TiNb2TaO8 (Pm)

The starting structure is that of NbO2 (P4_2/mnm), with 1/4 of the Nb replaced by Ta and 1/4 of the Nb replaced by Ti in one ordered arrangement.

How was it computed?
VASP relaxed the cell in PBE, with PBE PAW potentials (O, Ti_sv, Nb_sv, Ta_pv), a 520 eV cutoff, Gaussian smearing of 0.1 eV. A copy was also relaxed with the machine-learned potential SevenNet-0.

Computing times, on virtual CPUs of a shared server
Method | k-points | One run
PBE (VASP) | 7×11×3 | 3.5 min on 12 CPUs
SevenNet-0 | n/a | under 1 s on 1 CPU
One run is the wall time to compute the 12-atom cell from scratch, at fixed geometry with those k-points, plus any analysis of its bands, orbitals and charges, which differs between methods.

A machine-learned potential finds that this structure, once disturbed, distorts and gains at least 19 meV per atom. The density of states is a broadened average over interpolated bands, and can be 20% or more from the value at the Fermi level itself. PBE often misses the gap of magnetic compounds like this one. The spins were started parallel, and another order may lie lower.

Where are the atoms?
The crystal is monoclinic (Pm). Its primitive cell in POSCAR format:
TiNb2TaO8
1.0
-0.0728 4.8608 0
0 0 -2.9744
-9.7454 -0.0014 0
O Ti Nb Ta
8 1 2 1
Direct
0.7202 0 0.3512
0.8037 0.5 0.0943
0.2897 0 0.1422
0.224 0.5 0.3985
0.6897 0 0.8524
0.7882 0.5 0.6078
0.2972 0 0.6537
0.1898 0.5 0.8991
0.0055 0 0.0049
0.5045 0.5 0.2427
0.995 0 0.4963
0.4926 0.5 0.7569

What does the calculation predict?
Property | PBE | SevenNet-0
Formation energy (eV/atom) | −2.703 | −2.666
Spin moment per atom (μB) | 0.06 | n/a
Volume per atom (Å³) | 11.74 | 11.88
Bulk modulus (GPa) | n/a | 184
Density of states within 0.4 eV of E_F (states/eV per atom) | 0.49 | n/a

It has no band gap in PBE, and the states at the Fermi level are mainly Nb d and Ti d.

What is known of its stability?
At 0 K, SevenNet-0 finds it unstable, with imaginary vibration in a supercell of 48 atoms (down to 122i cm⁻¹).